Relaxed structures: Cu3AuAg2Zn8

Hydrostatic pressure was applied to Cu3AuAg2Zn8. The atoms and the lattice relaxed at each pressure.

Cu3AuAg2Zn8 (Pm), relaxed in r2SCAN (VASP) (doubtful: the cell's symmetry or starting geometry may have kept it from a lower structure):
{"group": "Pm", "cell": {"a": 7.101, "b": 4.227, "c": 7.412, "beta": 110.2}, "sites": [["Ag", "1a", 0.9949, 0, 0.9948], ["Ag", "1b", 0.0006, 0.5, 0.5036], ["Au", "1b", 0.2369, 0.5, 0.2421], ["Cu", "1a", 0.2294, 0, 0.7457], ["Cu", "1a", 0.7769, 0, 0.2602], ["Cu", "1b", 0.7719, 0.5, 0.7583], ["Zn", "1a", 0.1769, 0, 0.4041], ["Zn", "1a", 0.4097, 0, 0.1194], ["Zn", "1a", 0.5993, 0, 0.862], ["Zn", "1a", 0.8134, 0, 0.6049], ["Zn", "1b", 0.1738, 0.5, 0.8824], ["Zn", "1b", 0.4045, 0.5, 0.6475], ["Zn", "1b", 0.615, 0.5, 0.3765], ["Zn", "1b", 0.7967, 0.5, 0.0985]]}

Cu3AuAg2Zn8 (Pm), relaxed in PBEsol (VASP) (doubtful: the cell's symmetry or starting geometry may have kept it from a lower structure):
{"group": "Pm", "cell": {"a": 7.002, "b": 4.214, "c": 7.388, "beta": 110.35}, "sites": [["Ag", "1a", 0.9944, 0, 0.9942], ["Ag", "1b", 0.0005, 0.5, 0.5042], ["Au", "1b", 0.228, 0.5, 0.2392], ["Cu", "1a", 0.2233, 0, 0.7443], ["Cu", "1a", 0.7825, 0, 0.2623], ["Cu", "1b", 0.7789, 0.5, 0.7605], ["Zn", "1a", 0.1863, 0, 0.4083], ["Zn", "1a", 0.4102, 0, 0.1211], ["Zn", "1a", 0.5969, 0, 0.8605], ["Zn", "1a", 0.8074, 0, 0.6026], ["Zn", "1b", 0.1822, 0.5, 0.8847], ["Zn", "1b", 0.4069, 0.5, 0.6466], ["Zn", "1b", 0.6112, 0.5, 0.3746], ["Zn", "1b", 0.7912, 0.5, 0.097]]}

Cu3AuAg2Zn8 (Pm), at 2.5 GPa, relaxed in r2SCAN (VASP) (doubtful: the cell's symmetry or starting geometry may have kept it from a lower structure):
{"group": "Pm", "cell": {"a": 6.718, "b": 4.237, "c": 7.43, "beta": 110.87}, "sites": [["Ag", "1a", 0.9865, 0, 0.9869], ["Ag", "1b", 0.0024, 0.5, 0.5105], ["Au", "1b", 0.189, 0.5, 0.2271], ["Cu", "1a", 0.181, 0, 0.7308], ["Cu", "1a", 0.8149, 0, 0.2739], ["Cu", "1b", 0.8128, 0.5, 0.7706], ["Zn", "1a", 0.2533, 0, 0.4323], ["Zn", "1a", 0.4203, 0, 0.1333], ["Zn", "1a", 0.5744, 0, 0.855], ["Zn", "1a", 0.756, 0, 0.5855], ["Zn", "1b", 0.2447, 0.5, 0.9042], ["Zn", "1b", 0.4242, 0.5, 0.6446], ["Zn", "1b", 0.5964, 0.5, 0.3647], ["Zn", "1b", 0.7441, 0.5, 0.0804]]}

Cu3AuAg2Zn8 (Pm), at 2.5 GPa, relaxed in PBEsol (VASP) (doubtful: the cell's symmetry or starting geometry may have kept it from a lower structure):
{"group": "Pm", "cell": {"a": 6.66, "b": 4.222, "c": 7.39, "beta": 111.01}, "sites": [["Ag", "1a", 0.9867, 0, 0.9866], ["Ag", "1b", 0.0022, 0.5, 0.5104], ["Au", "1b", 0.1837, 0.5, 0.2257], ["Cu", "1a", 0.1772, 0, 0.729], ["Cu", "1a", 0.8207, 0, 0.2749], ["Cu", "1b", 0.8163, 0.5, 0.7719], ["Zn", "1a", 0.2574, 0, 0.433], ["Zn", "1a", 0.4209, 0, 0.1356], ["Zn", "1a", 0.5732, 0, 0.8555], ["Zn", "1a", 0.7534, 0, 0.5844], ["Zn", "1b", 0.2474, 0.5, 0.9053], ["Zn", "1b", 0.4245, 0.5, 0.6439], ["Zn", "1b", 0.5947, 0.5, 0.3642], ["Zn", "1b", 0.7417, 0.5, 0.0796]]}

Cu3AuAg2Zn8 (Pm), at 5 GPa, relaxed in r2SCAN (VASP) (doubtful: the cells may differ in a second way, such as a distortion that only some of them made, so their differences needn't come from the stated change):
{"group": "Pm", "cell": {"a": 7.11, "b": 4.319, "c": 7.159, "beta": 119.62}, "sites": [["Ag", "1a", 0.0074, 0, 0.071], ["Ag", "1b", 0.487, 0.5, 0.4431], ["Au", "1b", 0.2087, 0.5, 0.9969], ["Cu", "1a", 0.2938, 0, 0.4995], ["Cu", "1a", 0.7333, 0, 0.6371], ["Cu", "1b", 0.767, 0.5, 0.8645], ["Zn", "1a", 0.1463, 0, 0.7593], ["Zn", "1a", 0.4477, 0, 0.2134], ["Zn", "1a", 0.5817, 0, 0.8992], ["Zn", "1a", 0.8636, 0, 0.3527], ["Zn", "1b", 0.0631, 0.5, 0.3084], ["Zn", "1b", 0.3549, 0.5, 0.7231], ["Zn", "1b", 0.6414, 0.5, 0.146], ["Zn", "1b", 0.9041, 0.5, 0.5858]]}

Cu3AuAg2Zn8 (Pm), at 5 GPa, relaxed in PBEsol (VASP) (doubtful: the cells may differ in a second way, such as a distortion that only some of them made, so their differences needn't come from the stated change):
{"group": "Pm", "cell": {"a": 7.079, "b": 4.299, "c": 7.108, "beta": 119.69}, "sites": [["Ag", "1a", 0.0071, 0, 0.0691], ["Ag", "1b", 0.4874, 0.5, 0.4444], ["Au", "1b", 0.2083, 0.5, 0.9985], ["Cu", "1a", 0.2937, 0, 0.4983], ["Cu", "1a", 0.7332, 0, 0.6361], ["Cu", "1b", 0.7674, 0.5, 0.8655], ["Zn", "1a", 0.148, 0, 0.7612], ["Zn", "1a", 0.4478, 0, 0.2139], ["Zn", "1a", 0.5823, 0, 0.8989], ["Zn", "1a", 0.8649, 0, 0.3522], ["Zn", "1b", 0.062, 0.5, 0.3058], ["Zn", "1b", 0.3533, 0.5, 0.7228], ["Zn", "1b", 0.6404, 0.5, 0.1471], ["Zn", "1b", 0.9042, 0.5, 0.5861]]}

Cu3AuAg2Zn8 (Pm), at 10 GPa, relaxed in r2SCAN (VASP) (doubtful: the cell's symmetry or starting geometry may have kept it from a lower structure):
{"group": "Pm", "cell": {"a": 6.512, "b": 4.17, "c": 7.324, "beta": 110.74}, "sites": [["Ag", "1a", 0.987, 0, 0.9828], ["Ag", "1b", 0, 0.5, 0.5132], ["Au", "1b", 0.1692, 0.5, 0.2231], ["Cu", "1a", 0.1698, 0, 0.7231], ["Cu", "1a", 0.8357, 0, 0.2783], ["Cu", "1b", 0.8222, 0.5, 0.7757], ["Zn", "1a", 0.2785, 0, 0.4374], ["Zn", "1a", 0.429, 0, 0.1387], ["Zn", "1a", 0.5688, 0, 0.854], ["Zn", "1a", 0.741, 0, 0.5793], ["Zn", "1b", 0.2603, 0.5, 0.911], ["Zn", "1b", 0.4274, 0.5, 0.6455], ["Zn", "1b", 0.5874, 0.5, 0.363], ["Zn", "1b", 0.7236, 0.5, 0.075]]}

Cu3AuAg2Zn8 (Pm), at 10 GPa, relaxed in PBEsol (VASP) (doubtful: the cell's symmetry or starting geometry may have kept it from a lower structure):
{"group": "Pm", "cell": {"a": 6.476, "b": 4.154, "c": 7.289, "beta": 110.81}, "sites": [["Ag", "1a", 0.9876, 0, 0.9837], ["Ag", "1b", 0.0002, 0.5, 0.5131], ["Au", "1b", 0.1686, 0.5, 0.2229], ["Cu", "1a", 0.1692, 0, 0.7234], ["Cu", "1a", 0.8366, 0, 0.2784], ["Cu", "1b", 0.8234, 0.5, 0.7765], ["Zn", "1a", 0.2766, 0, 0.4368], ["Zn", "1a", 0.4281, 0, 0.139], ["Zn", "1a", 0.5691, 0, 0.854], ["Zn", "1a", 0.7423, 0, 0.5796], ["Zn", "1b", 0.2594, 0.5, 0.9103], ["Zn", "1b", 0.427, 0.5, 0.6443], ["Zn", "1b", 0.5878, 0.5, 0.363], ["Zn", "1b", 0.7241, 0.5, 0.075]]}
